Relaxed structures: BaBi4O6Cl2

In BaBi4O6Cl2, one Cl atom in 4 was replaced by S, Br or I. All runs used one cell of 26 atoms, in which the atoms and the lattice relaxed.

BaBi4O6Cl2 (I4/mmm), relaxed in r2SCAN+D3(BJ):
{"group": "I4/mmm", "cell": {"a": 3.936, "c": 31.445}, "sites": [["Ba", "2a", 0, 0, 0], ["Bi", "4e", 0, 0, 0.2891], ["Bi", "4e", 0, 0, 0.4115], ["Cl", "4e", 0, 0, 0.1676], ["O", "4d", 0, 0.5, 0.25], ["O", "8g", 0, 0.5, 0.0587]]}

BaBi4O6Cl2 (I4/mmm), relaxed in rVV10:
{"group": "I4/mmm", "cell": {"a": 4.013, "c": 31.606}, "sites": [["Ba", "2a", 0, 0, 0], ["Bi", "4e", 0, 0, 0.2894], ["Bi", "4e", 0, 0, 0.4111], ["Cl", "4e", 0, 0, 0.166], ["O", "4d", 0, 0.5, 0.25], ["O", "8g", 0, 0.5, 0.0584]]}

S substituting for Cl in BaBi4O6Cl2 (I4/mmm), 1 in 4, relaxed in r2SCAN+D3(BJ):
26
Lattice="3.8995 3.8995 0 3.8996 -3.8996 0 -1.9498 -1.9498 -15.9823" pbc="T T T"
Ba 1.95 -1.95 -15.97
Ba 1.95 1.95 -15.964
O 1.95 -3.895 -14.102
O 0.005 -1.95 -14.102
O 3.895 -1.95 -14.102
O 1.95 -0.005 -14.102
Bi 0 0 -13.104
Bi 3.9 0 -13.104
Cl 1.95 -1.95 -10.713
S 1.95 1.95 -10.619
Bi 0 0 -9.32
Bi 3.9 0 -9.32
O 1.95 -3.871 -7.992
O 0.029 -1.95 -7.992
O 3.871 -1.95 -7.992
O 1.95 -0.029 -7.992
Bi 1.95 1.95 -6.86
Bi 1.95 -1.95 -6.785
Cl 0 0 -5.247
Cl 3.9 0 -5.247
Bi 1.95 -1.95 -2.853
Bi 1.95 1.95 -2.856
O 3.9 -1.951 -1.854
O 1.949 0 -1.854
O 5.85 0 -1.854
O 3.899 1.951 -1.854

S substituting for Cl in BaBi4O6Cl2 (I4/mmm), 1 in 4, relaxed in rVV10:
26
Lattice="3.9697 3.9697 0 3.9697 -3.9697 0 -1.9849 -1.9849 -16.103" pbc="T T T"
Ba 1.985 1.985 -16.095
O 1.985 -3.964 -14.234
O 0.005 -1.985 -14.234
O 3.964 -1.985 -14.234
O 1.985 -0.005 -14.234
Bi 0 0 -13.206
Bi 3.97 0 -13.206
Cl 1.985 -1.985 -10.827
S 1.985 1.985 -10.716
Bi 0 0 -9.399
Bi 3.97 0 -9.399
O 1.985 -3.94 -8.04
O 0.03 -1.985 -8.04
O 3.94 -1.985 -8.04
O 1.985 -0.03 -8.04
Bi 1.985 1.985 -6.893
Bi 1.985 -1.985 -6.814
Cl 0 0 -5.235
Cl 3.97 0 -5.234
Bi 1.985 -1.985 -2.884
Bi 1.985 1.985 -2.888
O 3.97 -1.986 -1.863
O 1.984 0 -1.863
O 5.956 0 -1.863
O 3.969 1.986 -1.863
Ba 3.97 0 0.001

Br substituting for Cl in BaBi4O6Cl2 (I4/mmm), 1 in 4, relaxed in r2SCAN+D3(BJ):
26
Lattice="3.9432 3.9432 0 3.9432 -3.9432 0 -1.9716 -1.9716 -15.8623" pbc="T T T"
O 1.972 -3.943 -14.054
O 0 -1.972 -14.054
O 3.943 -1.972 -14.054
O 1.972 0 -14.054
Bi 0 0 -13.118
Bi 3.943 0 -13.118
Br 1.972 1.972 -10.645
Cl 1.972 -1.972 -10.476
Bi 0 0 -9.098
Bi 3.943 0 -9.098
O 3.945 -1.972 -7.873
O 1.972 0.002 -7.873
O 5.915 -0.002 -7.873
O 3.941 1.972 -7.873
Bi 1.972 -1.972 -6.646
Bi 1.972 1.972 -6.638
Cl 0 0 -5.293
Cl 3.943 0 -5.293
Bi 1.972 -1.972 -2.813
Bi 1.972 1.972 -2.813
O 3.943 -1.972 -1.881
O 1.972 0 -1.881
O 5.915 0 -1.881
O 3.943 1.972 -1.881
Ba 0 0 -0.032
Ba 3.943 0 -0.032

Br substituting for Cl in BaBi4O6Cl2 (I4/mmm), 1 in 4, relaxed in rVV10:
26
Lattice="4.021 4.021 0 4.021 -4.021 0 -2.0105 -2.0105 -15.9412" pbc="T T T"
O 2.011 -4.02 -14.132
O 0.001 -2.01 -14.132
O 4.02 -2.01 -14.132
O 2.011 -0.001 -14.132
Bi 0 0 -13.17
Bi 4.021 0 -13.17
Br 2.011 2.011 -10.749
Cl 2.011 -2.01 -10.589
Bi 0 0 -9.156
Bi 4.021 0 -9.156
O 4.022 -2.01 -7.916
O 2.011 0.001 -7.916
O 6.032 -0.001 -7.916
O 4.02 2.011 -7.916
Bi 2.01 -2.011 -6.673
Bi 2.011 2.011 -6.666
Cl 0 0 -5.27
Cl 4.021 0 -5.27
Bi 2.01 -2.011 -2.834
Bi 2.011 2.011 -2.834
O 4.021 -2.011 -1.876
O 2.01 0 -1.876
O 6.032 0 -1.876
O 4.021 2.011 -1.876
Ba 0 0 -0.031
Ba 4.021 0 -0.031

I substituting for Cl in BaBi4O6Cl2 (I4/mmm), 1 in 4, relaxed in r2SCAN+D3(BJ):
26
Lattice="3.9511 3.9511 0 3.9511 -3.9511 0 -1.9755 -1.9755 -16.3156" pbc="T T T"
O 1.976 -3.95 -14.617
O 0.001 -1.976 -14.617
O 3.95 -1.976 -14.617
O 1.976 -0.001 -14.617
Bi 0 0 -13.685
Bi 3.951 0 -13.685
I 1.976 1.976 -11.025
Cl 1.976 -1.976 -10.566
Bi 0 0 -9.167
Bi 3.951 0 -9.167
O 3.956 -1.976 -7.949
O 1.976 0.005 -7.949
O 5.927 -0.005 -7.949
O 3.946 1.976 -7.949
Bi 1.976 -1.976 -6.724
Bi 1.976 1.976 -6.707
Cl 0 0 -5.38
Cl 3.951 0 -5.38
Bi 1.976 -1.976 -2.912
Bi 1.976 1.976 -2.911
O 3.951 -1.976 -1.986
O 1.976 0 -1.986
O 5.927 0 -1.986
O 3.951 1.976 -1.986
Ba 0 0 -0.135
Ba 3.951 0 -0.134

I substituting for Cl in BaBi4O6Cl2 (I4/mmm), 1 in 4, relaxed in rVV10:
26
Lattice="4.0311 4.0311 0 4.0311 -4.0311 0 -2.0156 -2.0156 -16.3193" pbc="T T T"
O 2.016 -4.03 -14.602
O 0.001 -2.016 -14.602
O 4.03 -2.016 -14.602
O 2.016 -0.001 -14.602
Bi 0 0 -13.647
Bi 4.031 0 -13.647
I 2.016 2.016 -11.088
Cl 2.016 -2.016 -10.669
Bi 0 0 -9.206
Bi 4.031 0 -9.206
O 4.035 -2.016 -7.975
O 2.016 0.004 -7.975
O 6.047 -0.004 -7.975
O 4.027 2.016 -7.975
Bi 2.016 -2.016 -6.735
Bi 2.016 2.016 -6.72
Cl 0 0 -5.341
Cl 4.031 0 -5.341
Bi 2.016 -2.016 -2.915
Bi 2.016 2.016 -2.914
O 4.031 -2.016 -1.963
O 2.015 0 -1.963
O 6.047 0 -1.963
O 4.031 2.016 -1.963
Ba 0 0 -0.121
Ba 4.031 0 -0.12
